Relaxed structures: Fe3Zn

In Fe3Zn, a fraction x of the Zn atoms was replaced by Cd. Every composition used one cell of 12 atoms with 3 of these sites, and the atoms and the lattice relaxed.

Fe3Zn (Cmmm), spin-polarized, relaxed in PBEsol (doubtful):
{"group": "Cmmm", "cell": {"a": 3.479, "b": 3.481, "c": 7.253}, "sites": [["Fe", "2a", 0, 0, 0], ["Fe", "4l", 0, 0.5, 0.2346], ["Zn", "2d", 0, 0, 0.5]]}

Fe3Cd (Cmmm), spin-polarized, relaxed in PBEsol (doubtful: a reported test of magnetic order or of stability may not show what is said of it):
{"group": "Cmmm", "cell": {"a": 4.153, "b": 4.155, "c": 6.106}, "sites": [["Cd", "2d", 0, 0, 0.5], ["Fe", "2a", 0, 0, 0], ["Fe", "4l", 0, 0.5, 0.2069]]}
